Relaxed structures: PtPdAl2

In PtPdAl2, every Pd atom was replaced by Rh or Au. Each began in the structure of PtPdAl2, and the atoms and the lattice relaxed within its symmetry.

PtPdAl2 (Fm-3m), relaxed in PBEsol (VASP):
{"group": "Fm-3m", "cell": {"a": 6.101}, "sites": [["Al", "8c", 0.25, 0.25, 0.25], ["Pd", "4a", 0, 0, 0], ["Pt", "4b", 0, 0, 0.5]]}

PtPdAl2 (Fm-3m), relaxed in vdW-DF-cx (Quantum ESPRESSO):
{"group": "Fm-3m", "cell": {"a": 6.123}, "sites": [["Al", "8c", 0.25, 0.25, 0.25], ["Pd", "4a", 0, 0, 0], ["Pt", "4b", 0, 0, 0.5]]}

PtPdAl2 (Fm-3m), relaxed in TM (VASP):
{"group": "Fm-3m", "cell": {"a": 6.096}, "sites": [["Al", "8c", 0.25, 0.25, 0.25], ["Pd", "4a", 0, 0, 0], ["Pt", "4b", 0, 0, 0.5]]}

PtRhAl2 (Fm-3m), unstable to distortion according to a learned potential, relaxed in TM (VASP):
{"group": "Fm-3m", "cell": {"a": 6.03}, "sites": [["Al", "8c", 0.25, 0.25, 0.25], ["Pt", "4b", 0, 0, 0.5], ["Rh", "4a", 0, 0, 0]]}

PtAuAl2 (Fm-3m), unstable to distortion according to a learned potential, relaxed in PBEsol (VASP):
{"group": "Fm-3m", "cell": {"a": 6.219}, "sites": [["Al", "8c", 0.25, 0.25, 0.25], ["Au", "4a", 0, 0, 0], ["Pt", "4b", 0, 0, 0.5]]}

PtAuAl2 (Fm-3m), unstable to distortion according to a learned potential, relaxed in vdW-DF-cx (Quantum ESPRESSO):
{"group": "Fm-3m", "cell": {"a": 6.242}, "sites": [["Al", "8c", 0.25, 0.25, 0.25], ["Au", "4a", 0, 0, 0], ["Pt", "4b", 0, 0, 0.5]]}

PtAuAl2 (Fm-3m), unstable to distortion according to a learned potential, relaxed in TM (VASP):
{"group": "Fm-3m", "cell": {"a": 6.208}, "sites": [["Al", "8c", 0.25, 0.25, 0.25], ["Au", "4a", 0, 0, 0], ["Pt", "4b", 0, 0, 0.5]]}

PtAuAl2 (Fm-3m), held on the lattice of PtPdAl2, relaxed in r2SCAN (VASP):
{"group": "Fm-3m", "cell": {"a": 6.115}, "sites": [["Al", "8c", 0.25, 0.25, 0.25], ["Au", "4a", 0, 0, 0], ["Pt", "4b", 0, 0, 0.5]]}

PtAuAl2 (Fm-3m), held on the lattice of PtPdAl2, relaxed in PBEsol (VASP):
{"group": "Fm-3m", "cell": {"a": 6.101}, "sites": [["Al", "8c", 0.25, 0.25, 0.25], ["Au", "4a", 0, 0, 0], ["Pt", "4b", 0, 0, 0.5]]}

PtAuAl2 (Fm-3m), held on the lattice of PtPdAl2, relaxed in TM (VASP):
{"group": "Fm-3m", "cell": {"a": 6.096}, "sites": [["Al", "8c", 0.25, 0.25, 0.25], ["Au", "4a", 0, 0, 0], ["Pt", "4b", 0, 0, 0.5]]}
